BaHfSO2 (P4/mmm)

BaHfSO2 was derived from BaTiO3 (Amm2) by replacing Ti by Hf, then replacing 33.3% of the O by S in an ordered pattern.

How was it computed?
The geometry is from PBEsol (VASP, 520 eV cutoff) under symmetry constraints. Single-point runs followed with the hybrid HSE06@PBE (GPAW). Values from the machine-learned potential MACE-MPA-0 follow a separate relaxation.

Computing times, on virtual CPUs of a shared server
Method | k-points | One run
PBEsol (VASP) | 9×9×7 | not given
r2SCAN (VASP) | 9×9×7 | not given
HSE06@PBE (GPAW) | 5×5×4 | 5.8 min on 2 CPUs
MACE-MPA-0 | n/a | under 1 s on 1 CPU
One run is the wall time to compute the 5-atom cell from scratch, at fixed geometry with those k-points, plus any analysis of its bands, orbitals and charges, which differs between methods.

The HSE06@PBE k-mesh misses a band edge, which was reached by a step of 0.09 eV along the PBEsol bands. The formation energy's elemental references include the S8 molecule.

Where are the atoms?
{"space_group": "P4/mmm (No. 123)", "abc_angstrom": [4.204, 4.204, 5.017], "angles": [90, 90, 90], "sites": [["S", "1a", 0, 0, 0], ["O", "2e", 0, 0.5, 0.5], ["Hf", "1b", 0, 0, 0.5], ["Ba", "1c", 0.5, 0.5, 0]]}

Ba has 4 S at 2.97 Å; Hf has 4 O at 2.10 and 2 S at 2.51 Å.

What does the calculation predict?
Property | Method and value
Band gap (eV) | PBEsol gives 1.99, HSE06@PBE gives 3.38
Formation energy (eV/atom) | PBEsol gives −2.801, MACE-MPA-0 gives −2.847
Volume per atom (Å³) | PBEsol gives 17.74, MACE-MPA-0 gives 18.30
Bulk modulus (GPa) | MACE-MPA-0 gives 99
Harmonic-mean electron mass (m_e) | PBEsol gives 0.378
Highest TO phonon at Γ (cm⁻¹) | PBEsol gives 402, MACE-MPA-0 gives 358

In PBEsol the gap is indirect; the valence edge is mainly O p; the conduction edge is mainly Hf d.

What is known of its stability?
At 0 K, PBEsol finds it unstable, with imaginary vibration at the zone centre (down to 107i cm⁻¹).